Relaxed structures: MnZn2WO6

In MnZn2WO6, one Mn atom in 4 was replaced by Ag, Cd or Bi. All runs used one cell of 40 atoms, in which the atoms and the lattice relaxed.

MnZn2WO6 (R3), spin-polarized, not the ground state, relaxed in r2SCAN:
{"group": "R3", "cell": {"a": 5.216, "c": 13.969}, "sites": [["Mn", "3a", 0, 0, 0.7137], ["O", "9b", 0.0147, 0.6485, 0.946], ["O", "9b", 0.0489, 0.3744, 0.7838], ["W", "3a", 0, 0, 0.2142], ["Zn", "3a", 0, 0, 0.0027], ["Zn", "3a", 0, 0, 0.4701]]}

Ag substituting for Mn in MnZn2WO6 (R3), 1 in 4, spin-polarized, not the ground state, relaxed in r2SCAN:
{"group": "R3", "cell": {"a": 10.445, "c": 14.078}, "sites": [["Ag", "3a", 0, 0, 0.2845], ["Mn", "9b", 0.0059, 0.5037, 0.2857], ["O", "9b", 0.0043, 0.6558, 0.7109], ["O", "9b", 0.0082, 0.1869, 0.0515], ["O", "9b", 0.0121, 0.1608, 0.7231], ["O", "9b", 0.0192, 0.8212, 0.2082], ["O", "9b", 0.029, 0.3375, 0.2233], ["O", "9b", 0.1486, 0.1391, 0.8839], ["O", "9b", 0.1594, 0.6793, 0.2142], ["O", "9b", 0.1683, 0.4905, 0.0659], ["W", "3a", 0, 0, 0.7857], ["W", "9b", 0.0031, 0.5091, 0.785], ["Zn", "3a", 0, 0, 0.5081], ["Zn", "3a", 0, 0, 0.998], ["Zn", "9b", 0.0025, 0.496, 0.9977], ["Zn", "9b", 0.0086, 0.4977, 0.5384]]}

Ag substituting for Mn in MnZn2WO6 (R3), 1 in 4, spin-polarized, not the ground state, relaxed in PBEsol:
{"group": "R3", "cell": {"a": 10.398, "c": 14.008}, "sites": [["Ag", "3a", 0, 0, 0.2853], ["Mn", "9b", 0.0058, 0.5036, 0.2865], ["O", "9b", 0.0057, 0.6577, 0.7099], ["O", "9b", 0.0072, 0.1867, 0.0504], ["O", "9b", 0.0155, 0.1632, 0.7214], ["O", "9b", 0.0186, 0.8228, 0.2085], ["O", "9b", 0.0287, 0.3394, 0.2231], ["O", "9b", 0.1515, 0.1382, 0.8839], ["O", "9b", 0.1579, 0.6783, 0.2142], ["O", "9b", 0.1688, 0.4916, 0.0651], ["W", "3a", 0, 0, 0.7853], ["W", "9b", 0.0033, 0.5093, 0.785], ["Zn", "3a", 0, 0, 0.5083], ["Zn", "3a", 0, 0, 0.9988], ["Zn", "9b", 0.0017, 0.4955, 0.998], ["Zn", "9b", 0.0095, 0.4987, 0.5414]]}

Cd substituting for Mn in MnZn2WO6 (R3), 1 in 4, spin-polarized, not the ground state, relaxed in r2SCAN:
{"group": "R3", "cell": {"a": 10.494, "c": 14.038}, "sites": [["Cd", "3a", 0, 0, 0.2861], ["Mn", "9b", 0.0014, 0.5009, 0.2853], ["O", "9b", 0.0031, 0.6541, 0.7172], ["O", "9b", 0.0093, 0.1837, 0.0544], ["O", "9b", 0.0132, 0.1605, 0.722], ["O", "9b", 0.021, 0.8266, 0.2122], ["O", "9b", 0.0258, 0.3355, 0.2186], ["O", "9b", 0.1466, 0.1401, 0.8833], ["O", "9b", 0.1644, 0.6874, 0.2161], ["O", "9b", 0.1676, 0.4891, 0.0579], ["W", "3a", 0, 0, 0.7865], ["W", "9b", 0.0005, 0.5026, 0.7851], ["Zn", "3a", 0, 0, 0.5293], ["Zn", "3a", 0, 0, 0.9981], ["Zn", "9b", 0.0057, 0.4997, 0.5318], ["Zn", "9b", 0.1664, 0.3377, 0.3296]]}

Cd substituting for Mn in MnZn2WO6 (R3), 1 in 4, spin-polarized, not the ground state, relaxed in PBEsol:
{"group": "R3", "cell": {"a": 10.449, "c": 13.979}, "sites": [["Cd", "3a", 0, 0, 0.2866], ["Mn", "9b", 0.0017, 0.5011, 0.2865], ["O", "9b", 0.0042, 0.6553, 0.7154], ["O", "9b", 0.0077, 0.1837, 0.0531], ["O", "9b", 0.0155, 0.1626, 0.7211], ["O", "9b", 0.0201, 0.827, 0.2114], ["O", "9b", 0.0265, 0.3377, 0.219], ["O", "9b", 0.1491, 0.1395, 0.8835], ["O", "9b", 0.1619, 0.6848, 0.2159], ["O", "9b", 0.1676, 0.49, 0.0574], ["W", "3a", 0, 0, 0.7864], ["W", "9b", 0.0006, 0.503, 0.7849], ["Zn", "3a", 0, 0, 0.5301], ["Zn", "3a", 0, 0, 0.9988], ["Zn", "9b", 0.0069, 0.4998, 0.5343], ["Zn", "9b", 0.1665, 0.3384, 0.3302]]}

Bi substituting for Mn in MnZn2WO6 (R3), 1 in 4, spin-polarized, not the ground state, relaxed in r2SCAN:
{"group": "R3", "cell": {"a": 10.539, "c": 14.131}, "sites": [["Bi", "3a", 0, 0, 0.2811], ["Mn", "9b", 0.0013, 0.5014, 0.2863], ["O", "9b", 0.0004, 0.3622, 0.8869], ["O", "9b", 0.0105, 0.8202, 0.205], ["O", "9b", 0.0111, 0.1849, 0.0548], ["O", "9b", 0.0189, 0.6796, 0.0493], ["O", "9b", 0.0244, 0.1682, 0.7254], ["O", "9b", 0.1488, 0.139, 0.8853], ["O", "9b", 0.1611, 0.4882, 0.0598], ["O", "9b", 0.1652, 0.6892, 0.2183], ["W", "3a", 0, 0, 0.7937], ["W", "9b", 0.1651, 0.8301, 0.1187], ["Zn", "3a", 0, 0, 0.002], ["Zn", "3a", 0, 0, 0.5375], ["Zn", "9b", 0.0147, 0.499, 0.5183], ["Zn", "9b", 0.1689, 0.3506, 0.3338]]}

Bi substituting for Mn in MnZn2WO6 (R3), 1 in 4, spin-polarized, not the ground state, relaxed in PBEsol:
{"group": "R3", "cell": {"a": 10.5, "c": 14.055}, "sites": [["Bi", "3a", 0, 0, 0.2826], ["Mn", "9b", 0.0012, 0.5021, 0.2879], ["O", "9b", 0.0095, 0.1853, 0.054], ["O", "9b", 0.0098, 0.8191, 0.2039], ["O", "9b", 0.0185, 0.6794, 0.0467], ["O", "9b", 0.0268, 0.1698, 0.7254], ["O", "9b", 0.0298, 0.3368, 0.2203], ["O", "9b", 0.1507, 0.1384, 0.8857], ["O", "9b", 0.162, 0.49, 0.0586], ["O", "9b", 0.1631, 0.6866, 0.2181], ["W", "3a", 0, 0, 0.7942], ["W", "9b", 0.1642, 0.829, 0.1186], ["Zn", "3a", 0, 0, 0.0042], ["Zn", "3a", 0, 0, 0.5379], ["Zn", "9b", 0.0156, 0.498, 0.5203], ["Zn", "9b", 0.1683, 0.3511, 0.3341]]}
